Relaxed structures: TaWMo

In TaWMo, a fraction x of the W atoms was replaced by Co. Every composition used one cell of 9 atoms with 3 of these sites, and the atoms and the lattice relaxed.

TaCoMo (P3m1), spin-polarized, relaxed in PBE (VASP):
{"group": "P3m1", "cell": {"a": 4.435, "c": 2.673}, "sites": [["Co", "1a", 0, 0, 0.9996], ["Mo", "1c", "2/3", "1/3", 0.3232], ["Ta", "1b", "1/3", "2/3", 0.6772]]}
